Tetragonal SrCrO2S from first principles

SrCrO2S was modelled from SrVO2S (P4/mmm; itself made from SrVO3 by substitution) by replacing V by Cr.

We optimised the atoms and lattice with plane-wave LDA in VASP, keeping the symmetry. We then ran TPSS (VASP) on the result. For comparison we relaxed it with the machine-learned potential CHGNet 0.3.0.

Computing times, on virtual CPUs of a shared server
Method | k-points | One run
LDA (VASP) | 10×10×9 | 3.4 min on 1 CPU
TPSS (VASP) | 10×10×9 | 17 min on 2 CPUs
CHGNet 0.3.0 | n/a | under 1 s on 1 CPU
One run is the wall time to compute the 5-atom cell from scratch, at fixed geometry with those k-points, plus any analysis of its bands, orbitals and charges, which differs between methods.

A machine-learned potential finds that this structure, once disturbed, distorts and gains at least 203 meV per atom. The formation energy's elemental references include the S8 molecule. The density of states is a broadened average over interpolated bands, and can be 20% or more from the value at the Fermi level itself. Bulk SrCrO2S was computed with parallel spins. At its relaxed geometry under LDA, the lower of two antiparallel starts ends about 60 meV per magnetic atom lower, so the moment, gap and stability given are not the ground state's.

Formation energy (eV/atom): LDA gives −2.002
Spin moment per atom (μB): LDA gives 0.29, TPSS gives 0.40
Volume per atom (Å³): LDA gives 13.45, CHGNet 0.3.0 gives 14.75
Bulk modulus (GPa): CHGNet 0.3.0 gives 96
Density of states at E_F (states/eV per atom): LDA gives 0.59, TPSS gives 0.49

It has no band gap in LDA, and the states at the Fermi level are mainly Cr d.

At 0 K, CHGNet 0.3.0 finds it unstable, with imaginary vibration at the zone centre (down to 149i cm⁻¹).

The crystal is tetragonal (P4/mmm). Its primitive cell in POSCAR format:
SrCrO2S
1.0
3.8234 0 0
0 3.8234 0
0 0 4.6012
O S Cr Sr
2 1 1 1
Direct
0.5 0 0.5
0 0.5 0.5
0.5 0.5 0
0.5 0.5 0.5
0 0 0